Relaxed structures: Ge4SSeTe2

In a sheet of Ge4SSeTe2, every Ge atom was replaced by Cd, Sn or Pb. Each began in the structure of Ge4SSeTe2, and the atoms and the in-plane lattice relaxed within its symmetry.

A sheet of Ge4SSeTe2, relaxed in rev-vdW-DF2 (VASP) (doubtful):
8
Lattice="4.4218 0 0 0 4.0319 0 0 0 21.3794" pbc="T T F"
Ge 1.763 2.016 6.592
Se 0.042 0 6.673
Ge 4.177 0 9.204
Te 2.244 2.016 9.303
Ge 0.565 2.016 12.27
S 2.128 0 12.427
Ge 2.413 0 14.797
Te 4.355 2.016 14.989

A sheet of Cd4SSeTe2, unstable to distortion according to a learned potential, relaxed in rev-vdW-DF2 (VASP):
8
Lattice="4.0344 0 0 0 4.04 0 0 0 22.1003" pbc="T T F"
Se 3.044 0 6.394
Cd 1.028 2.02 6.676
Cd 3.045 0 9.154
Te 1.027 2.02 9.758
S 3.022 0 12.572
Cd 0.972 2.02 12.777
Cd 3.007 0 15.133
Te 0.993 2.02 15.85

A sheet of Sn4SSeTe2, relaxed in rev-vdW-DF2 (VASP):
8
Lattice="4.6182 0 0 0 4.3071 0 0 0 21.9756" pbc="T T F"
Sn 1.801 2.154 6.476
Se 4.583 0 6.807
Te 2.29 2.154 9.365
Sn 4.373 0 9.568
Sn 0.605 2.154 12.408
S 2.296 0 12.642
Sn 2.499 0 15.233
Te 0.025 2.154 15.318

A sheet of Pb4SSeTe2, relaxed in rev-vdW-DF2 (VASP) (doubtful):
8
Lattice="4.5212 0 0 0 4.4503 0 0 0 22.8582" pbc="T T F"
Se 3.416 0 6.818
Pb 0.902 2.225 6.758
Pb 3.385 0 9.74
Te 1.138 2.225 9.804
S 3.293 0 13.032
Pb 1.381 2.225 13.134
Pb 3.428 0 15.808
Te 1.143 2.225 16.245

A sheet of Sn4SSeTe2, held on the lattice of Ge4SSeTe2, relaxed in rev-vdW-DF2 (VASP):
8
Lattice="4.4202 0 0 0 4.03 0 0 0 21.3794" pbc="T T F"
Sn 1.738 2.015 6.028
Se 4.297 0 6.659
Te 2.137 2.015 8.948
Sn 4.226 0 9.502
Sn 0.499 2.015 12.258
S 2.308 0 12.481
Sn 2.377 0 15.09
Te 0.099 2.015 15.29
